Relaxed structures: Si

In pure Si, one Si atom in 60 (site 3 of 3) was replaced by Mg, Ir or Pb. All runs used one cell of 60 atoms, in which the atoms and the lattice relaxed.

Mg substituting for Si (site 3 of 3) in Si (Cmcm), 1 in 60, spin-polarized, relaxed in r2SCAN:
60
Lattice="0 -10.7644 -0.0129 -9.4986 -5.3822 -0.0065 0 -0.0156 -12.8586" pbc="T T T"
Si -5.672 -13.507 -12.223
Si -7.599 -8.291 -12.189
Si -3.82 -8.167 -12.165
Si -0.027 -8.124 -12.216
Si -1.88 -2.785 -12.159
Si -7.599 -10.559 -11.831
Si -0.048 -10.39 -11.817
Si -5.651 -5.008 -11.811
Si -3.787 -10.471 -11.722
Si -1.912 -5.089 -11.716
Si -5.697 -11.564 -10.862
Si -1.861 -11.559 -10.851
Si -0.002 -6.181 -10.856
Si -3.839 -6.176 -10.845
Mg -7.599 -6.317 -10.678
Si -9.486 -11.546 -8.482
Si -5.712 -11.546 -8.482
Si -1.876 -11.539 -8.474
Si -3.823 -6.157 -8.467
Si -7.599 -6.175 -8.236
Si -3.799 -10.467 -7.617
Si -7.599 -10.437 -7.584
Si -1.901 -5.085 -7.611
Si -0.008 -10.462 -7.513
Si -5.691 -5.08 -7.507
Si -3.812 -8.162 -7.162
Si -1.887 -2.779 -7.155
Si -9.497 -13.536 -7.147
Si -5.7 -13.536 -7.147
Si -7.599 -8.15 -7.011
Si -7.599 -13.378 -5.713
Si -5.661 -7.998 -5.655
Si -1.911 -7.985 -5.73
Si -3.788 -2.603 -5.723
Si -0.038 -2.616 -5.648
Si -7.599 -11.076 -5.286
Si -3.791 -11.072 -5.309
Si -1.908 -5.69 -5.302
Si -5.658 -5.686 -5.224
Si -0.041 -0.304 -5.217
Si -5.683 -10.013 -4.406
Si -1.929 -9.957 -4.397
Si -7.599 -4.616 -4.4
Si -3.771 -4.574 -4.391
Si -0.017 -4.631 -4.399
Si -5.685 -10.008 -2.058
Si -1.901 -9.957 -2.051
Si -0.014 -4.626 -2.052
Si -7.599 -4.632 -2.044
Si -3.798 -4.575 -2.045
Si -7.599 -11.131 -1.26
Si -3.779 -11.056 -1.175
Si -5.686 -5.706 -1.196
Si -1.92 -5.674 -1.168
Si -0.013 -0.324 -1.19
Si -7.599 -13.398 -0.773
Si -9.475 -8.019 -0.743
Si -5.723 -8.019 -0.743
Si -1.938 -7.964 -0.748
Si -3.761 -2.582 -0.741

Mg substituting for Si (site 3 of 3) in Si (Cmcm), 1 in 60, spin-polarized, relaxed in PBEsol:
60
Lattice="0 -10.747 -0.0102 -9.4514 -5.3735 -0.0051 0 -0.0124 -12.85" pbc="T T T"
Si -5.645 -13.477 -12.216
Si -7.561 -8.278 -12.173
Si -0.026 -8.104 -12.211
Si -3.808 -8.151 -12.149
Si -1.863 -2.778 -12.144
Si -7.561 -10.549 -11.837
Si -0.001 -10.373 -11.82
Si -5.67 -4.999 -11.815
Si -3.752 -10.454 -11.708
Si -1.918 -5.081 -11.703
Si -5.665 -11.545 -10.851
Si -1.819 -11.537 -10.845
Si -3.852 -6.164 -10.84
Si -0.006 -6.171 -10.846
Mg -7.561 -6.339 -10.634
Si -9.436 -11.525 -8.475
Si -5.686 -11.525 -8.475
Si -1.861 -11.521 -8.472
Si -3.809 -6.147 -8.467
Si -7.561 -6.16 -8.2
Si -7.561 -10.414 -7.572
Si -3.778 -10.447 -7.617
Si -1.893 -5.073 -7.612
Si -0.016 -10.436 -7.495
Si -5.655 -5.062 -7.49
Si -3.796 -8.143 -7.163
Si -1.875 -2.77 -7.157
Si -5.672 -13.503 -7.138
Si 0.001 -8.129 -7.133
Si -7.561 -8.134 -6.985
Si -7.561 -13.354 -5.705
Si -1.907 -7.968 -5.727
Si -3.764 -2.595 -5.722
Si -5.623 -7.984 -5.641
Si -0.048 -2.611 -5.635
Si -7.561 -11.054 -5.279
Si -3.767 -11.049 -5.312
Si -1.903 -5.676 -5.307
Si -5.622 -5.674 -5.214
Si -0.049 -0.301 -5.209
Si -5.649 -9.995 -4.399
Si -1.924 -9.926 -4.388
Si -7.561 -4.607 -4.404
Si -3.747 -4.553 -4.383
Si -0.022 -4.622 -4.394
Si -5.652 -9.991 -2.055
Si -7.561 -4.627 -2.052
Si -1.892 -9.935 -2.045
Si -3.779 -4.561 -2.04
Si -0.019 -4.617 -2.05
Si -7.561 -11.119 -1.271
Si -3.757 -11.04 -1.164
Si -5.658 -5.704 -1.203
Si -1.914 -5.666 -1.159
Si -0.013 -0.331 -1.198
Si -7.561 -13.382 -0.776
Si -9.426 -8.013 -0.743
Si -5.697 -8.013 -0.743
Si -1.935 -7.954 -0.74
Si -3.736 -2.58 -0.735

Ir substituting for Si (site 3 of 3) in Si (Cmcm), 1 in 60, spin-polarized, relaxed in r2SCAN:
60
Lattice="0 -10.7032 -0.0616 -9.5412 -5.3516 -0.0308 0 -0.0732 -12.7246" pbc="T T T"
Si -9.514 -13.585 -12.067
Si -5.752 -13.585 -12.067
Si -7.633 -8.165 -12.142
Si -3.821 -8.219 -12.053
Si -1.903 -2.868 -12.022
Si -9.43 -15.914 -11.665
Si -7.633 -10.469 -11.65
Si -3.795 -10.518 -11.645
Si -5.836 -5.211 -11.604
Si -1.93 -5.166 -11.615
Si -9.539 -11.568 -10.789
Si -5.727 -11.568 -10.789
Si -1.858 -11.584 -10.783
Si -3.867 -6.233 -10.752
Ir -7.633 -6.315 -10.695
Si -9.539 -11.471 -8.437
Si -5.727 -11.471 -8.437
Si -1.904 -11.482 -8.434
Si -3.821 -6.13 -8.403
Si -7.633 -6.012 -8.377
Si -7.633 -10.383 -7.591
Si -3.813 -10.399 -7.59
Si -1.912 -5.048 -7.559
Si -0.026 -10.376 -7.547
Si -5.699 -5.024 -7.516
Si -5.716 -13.444 -7.12
Si -7.633 -8.08 -7.132
Si -3.812 -8.112 -7.101
Si -0.009 -8.093 -7.089
Si -1.912 -2.76 -7.07
Si -7.633 -13.306 -5.738
Si -9.539 -7.95 -5.719
Si -5.727 -7.95 -5.719
Si -1.914 -7.949 -5.693
Si -3.811 -2.597 -5.662
Si -7.633 -11.014 -5.293
Si -3.81 -11.009 -5.287
Si -1.914 -5.658 -5.256
Si -5.714 -5.663 -5.228
Si -0.011 -0.311 -5.197
Si -5.724 -9.952 -4.435
Si -1.916 -9.942 -4.402
Si -7.633 -4.598 -4.389
Si -3.809 -4.59 -4.371
Si 0 -4.601 -4.404
Si -5.713 -9.968 -2.083
Si -1.918 -9.965 -2.051
Si -0.012 -4.616 -2.052
Si -7.633 -4.602 -2.039
Si -3.807 -4.614 -2.02
Si -3.822 -11.058 -1.212
Si -7.633 -11.02 -1.225
Si -5.724 -5.683 -1.207
Si -1.903 -5.707 -1.182
Si 0 -0.332 -1.176
Si -7.633 -13.318 -0.772
Si -5.698 -7.982 -0.786
Si -0.027 -2.631 -0.755
Si -1.903 -8.001 -0.709
Si -3.821 -2.649 -0.679

Ir substituting for Si (site 3 of 3) in Si (Cmcm), 1 in 60, spin-polarized, relaxed in PBEsol (doubtful):
60
Lattice="0 -10.6677 -0.0069 -9.5282 -5.3339 -0.0034 0 -0.0081 -12.7049" pbc="T T T"
Si -9.5 -13.446 -11.997
Si -5.746 -13.446 -11.997
Si -3.808 -8.104 -11.995
Si -7.623 -7.97 -12.043
Si -1.909 -2.77 -11.991
Si -9.425 -15.774 -11.614
Si -3.786 -10.396 -11.562
Si -5.82 -5.106 -11.607
Si -1.931 -5.063 -11.559
Si -7.623 -10.299 -11.547
Si -1.848 -11.462 -10.711
Si -9.52 -11.441 -10.717
Si -5.725 -11.441 -10.717
Si -3.869 -6.128 -10.708
Ir -7.623 -6.128 -10.636
Si -9.525 -11.425 -8.367
Si -5.72 -11.425 -8.367
Si -1.898 -11.428 -8.365
Si -3.819 -6.095 -8.362
Si -7.623 -6.087 -8.295
Si -7.623 -10.355 -7.506
Si -3.81 -10.36 -7.523
Si -0.011 -10.353 -7.484
Si -5.706 -5.019 -7.48
Si -1.907 -5.026 -7.52
Si -5.716 -13.399 -7.057
Si -3.812 -8.073 -7.061
Si -0.001 -8.065 -7.053
Si -1.905 -2.739 -7.057
Si -7.623 -8.073 -7.012
Si -7.623 -13.256 -5.669
Si -1.91 -7.919 -5.667
Si -3.807 -2.586 -5.664
Si -5.7 -7.922 -5.645
Si -0.017 -2.588 -5.642
Si -7.623 -10.972 -5.21
Si -3.81 -10.967 -5.227
Si -5.703 -5.634 -5.185
Si -1.907 -5.634 -5.224
Si -0.014 -0.3 -5.182
Si -5.712 -9.913 -4.36
Si -1.923 -9.89 -4.358
Si -7.623 -4.568 -4.364
Si -3.794 -4.556 -4.354
Si -0.005 -4.579 -4.357
Si -5.707 -9.912 -2.012
Si -1.933 -9.909 -2.016
Si -7.623 -4.565 -2.02
Si -3.784 -4.575 -2.012
Si -0.009 -4.578 -2.008
Si -5.702 -5.644 -1.214
Si -0.015 -0.31 -1.211
Si -3.82 -10.999 -1.147
Si -7.623 -10.945 -1.138
Si -1.897 -5.665 -1.143
Si -7.623 -13.247 -0.708
Si -1.903 -7.956 -0.677
Si -5.688 -7.928 -0.729
Si -3.814 -2.622 -0.673
Si -0.029 -2.594 -0.725

Pb substituting for Si (site 3 of 3) in Si (Cmcm), 1 in 60, relaxed in r2SCAN:
60
Lattice="0 -10.7491 -0.0066 -9.6144 -5.3746 -0.0033 0 -0.0079 -12.776" pbc="T T T"
Si -7.691 -8.277 -12.212
Si -5.737 -13.49 -12.127
Si -3.85 -8.145 -12.091
Si -0.032 -8.115 -12.123
Si -1.919 -2.77 -12.087
Si -7.691 -10.526 -11.681
Si -0.158 -10.39 -11.698
Si -5.611 -5.015 -11.695
Si -3.88 -10.446 -11.635
Si -1.889 -5.071 -11.632
Si -9.607 -11.529 -10.78
Si -5.776 -11.529 -10.78
Si -1.982 -11.522 -10.78
Si -3.786 -6.147 -10.777
Pb -7.691 -6.181 -10.686
Si -9.61 -11.516 -8.408
Si -5.773 -11.516 -8.408
Si -1.92 -11.516 -8.408
Si -3.849 -6.142 -8.405
Si -7.691 -6.131 -8.137
Si -3.847 -10.446 -7.557
Si -1.922 -5.071 -7.553
Si -7.691 -10.444 -7.539
Si -0.035 -10.432 -7.482
Si -5.733 -5.058 -7.479
Si -5.769 -13.505 -7.076
Si -3.852 -8.143 -7.096
Si 0 -8.13 -7.073
Si -1.916 -2.769 -7.093
Si -7.691 -8.165 -6.977
Si -7.691 -13.365 -5.681
Si -1.934 -7.978 -5.7
Si -3.834 -2.604 -5.697
Si -5.74 -7.99 -5.647
Si -0.029 -2.616 -5.643
Si -3.841 -11.058 -5.253
Si -7.691 -11.063 -5.236
Si -5.741 -5.682 -5.19
Si -1.928 -5.683 -5.25
Si -0.028 -0.308 -5.187
Si -5.758 -10.007 -4.385
Si -1.945 -9.964 -4.382
Si -7.691 -4.621 -4.369
Si -3.824 -4.589 -4.379
Si -0.011 -4.633 -4.382
Si -5.759 -10.007 -2.033
Si -1.934 -9.958 -2.033
Si -7.691 -4.63 -2.003
Si -3.834 -4.583 -2.029
Si -0.009 -4.632 -2.03
Si -7.691 -11.096 -1.21
Si -3.835 -11.042 -1.168
Si -5.742 -5.684 -1.185
Si -1.934 -5.668 -1.165
Si -0.027 -0.309 -1.182
Si -7.691 -13.382 -0.717
Si -5.748 -7.996 -0.748
Si -1.948 -7.96 -0.733
Si -3.821 -2.585 -0.729
Si -0.021 -2.622 -0.745

Pb substituting for Si (site 3 of 3) in Si (Cmcm), 1 in 60, relaxed in PBEsol:
60
Lattice="0 -10.7264 -0.006 -9.5938 -5.3632 -0.003 0 -0.0072 -12.7454" pbc="T T T"
Si -7.675 -8.257 -12.186
Si -5.725 -13.455 -12.098
Si -3.842 -8.125 -12.059
Si -0.031 -8.092 -12.095
Si -1.914 -2.762 -12.056
Si -7.675 -10.506 -11.654
Si -0.161 -10.366 -11.674
Si -5.596 -5.003 -11.671
Si -3.873 -10.423 -11.606
Si -1.883 -5.059 -11.603
Si -9.586 -11.504 -10.752
Si -5.764 -11.504 -10.752
Si -1.98 -11.498 -10.754
Si -3.776 -6.135 -10.751
Pb -7.675 -6.165 -10.659
Si -9.59 -11.492 -8.386
Si -5.76 -11.492 -8.386
Si -1.915 -11.492 -8.388
Si -3.841 -6.129 -8.385
Si -7.675 -6.116 -8.109
Si -7.675 -10.423 -7.519
Si -3.838 -10.423 -7.54
Si -0.039 -10.407 -7.462
Si -1.919 -5.06 -7.537
Si -5.717 -5.044 -7.459
Si -5.757 -13.471 -7.057
Si -3.845 -8.123 -7.081
Si 0.001 -8.108 -7.054
Si -1.912 -2.76 -7.078
Si -7.675 -8.149 -6.955
Si -7.675 -13.34 -5.665
Si -1.932 -7.963 -5.688
Si -3.825 -2.6 -5.685
Si -5.724 -7.976 -5.632
Si -0.032 -2.613 -5.629
Si -7.675 -11.04 -5.22
Si -3.832 -11.035 -5.241
Si -5.727 -5.671 -5.175
Si -1.925 -5.671 -5.238
Si -0.03 -0.308 -5.172
Si -5.745 -9.987 -4.374
Si -1.942 -9.94 -4.372
Si -7.675 -4.613 -4.361
Si -3.814 -4.577 -4.369
Si -0.012 -4.624 -4.371
Si -5.746 -9.987 -2.026
Si -1.929 -9.934 -2.026
Si -7.675 -4.622 -1.999
Si -3.827 -4.571 -2.023
Si -0.011 -4.623 -2.023
Si -7.675 -11.073 -1.21
Si -3.824 -11.019 -1.163
Si -5.729 -5.675 -1.187
Si -1.932 -5.656 -1.16
Si -0.027 -0.312 -1.184
Si -7.675 -13.358 -0.715
Si -5.732 -7.983 -0.747
Si -1.945 -7.945 -0.728
Si -3.811 -2.582 -0.725
Si -0.024 -2.619 -0.744
